Computed properties of InAlB2N4 (Pm)

This crystal was modelled from GaAlB2N4 (Pm; itself made from AlN by substitution) by replacing Ga by In.

The geometry is from PBE (VASP, 520 eV cutoff) under symmetry constraints. Single-point runs followed with the hybrid PBE0 (VASP). Values from the machine-learned potential PET-OMat-S follow a separate relaxation.

Computing times, on virtual CPUs of a shared server
Method | k-points | One run
PBE (VASP) | 6×10×6 | 84 s on 1 CPU
r2SCAN (VASP) | 6×10×6 | 2.3 min on 2 CPUs
PBE0 (VASP) | 3×5×3 | 4.8 min on 2 CPUs
PET-OMat-S | n/a | under 1 s on 1 CPU
One run is the wall time to compute the 8-atom cell from scratch, at fixed geometry with those k-points, plus any analysis of its bands, orbitals and charges, which differs between methods.

The cell's proportions changed by 36% as it relaxed.

{"space_group": "Pm (No. 6)", "abc_angstrom": [5.028, 2.764, 6.185], "angles": [90, 102.64, 90], "sites": [["B", "1b", 0.4491, 0.5, 0.2178], ["B", "1a", 0.4856, 0, 0.744], ["N", "1b", 0.1515, 0.5, 0.1388], ["N", "1b", 0.6261, 0.5, 0.7631], ["N", "1a", 0.1773, 0, 0.7025], ["N", "1a", 0.5759, 0, 0.2573], ["Al", "1b", 0.0144, 0.5, 0.8321], ["In", "1a", 0.0002, 0, 0.3445]]}

Al has 4 N at 1.87 to 1.91 Å; In has 4 N at 2.08 to 2.20 Å; B has 3 N at 1.47 to 1.54 Å.

Property | PBE | PBE0 | PET-OMat-S
Band gap (eV) | 0.76 | 2.72 | n/a
Formation energy (eV/atom) | −0.556 | n/a | −0.614
Volume per atom (Å³) | 10.48 | n/a | 10.47
Bulk modulus (GPa) | 177 | n/a | 176
Harmonic-mean electron mass (m_e) | 0.315 | n/a | n/a

In PBE the gap is direct; the valence edge is mainly N p; the conduction edge is mainly N s, In s and N p.

At 0 K, PBE finds no imaginary vibration at the zone centre.